Trigonal Sn4PtS10 from first principles

This crystal was derived from Sn4PtSe10 (P-3m1; itself made from SnSe2 by substitution) by replacing Se by S.

Method
rev-vdW-DF2: plane-wave DFT (VASP), gave the structure
HSE06: hybrid DFT (VASP), at the rev-vdW-DF2 geometry

Computing times, on virtual CPUs of a shared AMD EPYC server
Method | k-points | One run
rev-vdW-DF2 (VASP) | 10×10×1 | 2.5 min on 8 CPUs
HSE06 (VASP) | 6×6×1 | 7.6 min on 16 CPUs
One run is the wall time to compute the 15-atom cell from scratch, at fixed geometry with those k-points, plus any analysis of its bands, orbitals and charges, which differs between methods.

Spin-orbit coupling is left out of the properties listed below, though the crystal holds Pt. The formation energy's elemental references include the S8 molecule.

Structure
The crystal is trigonal (P-3m1). Its primitive cell in POSCAR format:
Sn4PtS10
1.0
1.8315 0 3.1722
1.8315 0 -3.1722
0 28.414 0
S Sn Pt
10 4 1
Direct
0.6667 0.3333 0.8437
0.3333 0.6667 0.7411
0.6667 0.3333 0.0513
0.3333 0.6667 0.9487
0.6667 0.3333 0.2589
0.3333 0.6667 0.1563
0.6667 0.3333 0.4585
0.3333 0.6667 0.3639
0.6667 0.3333 0.6361
0.3333 0.6667 0.5415
0 0 0.6886
0 0 0.8962
0 0 0.1038
0 0 0.3114
0 0 0.5

Sn has 6 S at 2.59 Å; Pt has 6 S at 2.42 Å.

Properties
Property | rev-vdW-DF2 | HSE06
Band gap (eV) | 0.61 | 1.35
Formation energy (eV/atom) | −0.503 | n/a
Volume per atom (Å³) | 22.01 | n/a
Harmonic-mean electron mass (m_e) | 0.495 | n/a
Harmonic-mean hole mass (m_e) | 2.08 | n/a

In rev-vdW-DF2 the gap is indirect; the valence edge is mainly S p; the conduction edge is mainly Sn s and S p.